ZrNb7N8 (P2/m)

The starting structure is that of NbN (Fm-3m), with 1/8 of the Nb replaced by Zr in one ordered arrangement.

Structure relaxed by PBEsol in the program Quantum ESPRESSO. Relaxed separately: the machine-learned potential PET-OMat-S.

Computing times, on virtual CPUs of a shared server
Method | k-points | One run
PBEsol (Quantum ESPRESSO) | 6×10×3 | 2.2 min on 16 CPUs
PET-OMat-S | n/a | under 1 s on 1 CPU
One run is the wall time to compute the 16-atom cell from scratch, at fixed geometry with those k-points, plus any analysis of its bands, orbitals and charges, which differs between methods.

A machine-learned potential finds that this structure, once disturbed, distorts and gains at least 39 meV per atom. The density of states is a broadened average over interpolated bands, and can be 20% or more from the value at the Fermi level itself.

data_ZrNb7N8
_symmetry_space_group_name_H-M 'P2/m'
_symmetry_Int_Tables_number 10
_cell_length_a 5.397
_cell_length_b 3.105
_cell_length_c 10.32
_cell_angle_alpha 90
_cell_angle_beta 99.69
_cell_angle_gamma 90
loop_
_atom_site_label
_atom_site_fract_x
_atom_site_fract_y
_atom_site_fract_z
N1 0.3703 0 0.1241
N2 0.1207 0.5 0.8669
N3 0.1196 0 0.3724
N4 0.365 0.5 0.6196
Zr1 0 0 0
Nb1 0.5 0.5 0
Nb2 0.2692 0.5 0.2562
Nb3 0.7317 0 0.2475
Nb4 0.5 0 0.5
Nb5 0 0.5 0.5

Property | Method and value
Formation energy (eV/atom) | PBEsol gives −1.307, PET-OMat-S gives −1.043
Volume per atom (Å³) | PBEsol gives 10.65, PET-OMat-S gives 11.21
Bulk modulus (GPa) | PET-OMat-S gives 277
Density of states within 0.4 eV of E_F (states/eV per atom) | PBEsol gives 0.41

It has no band gap in PBEsol, and the states at the Fermi level are mainly Nb d.

At 0 K, PET-OMat-S finds it unstable, with imaginary vibration at the zone centre (down to 171i cm⁻¹).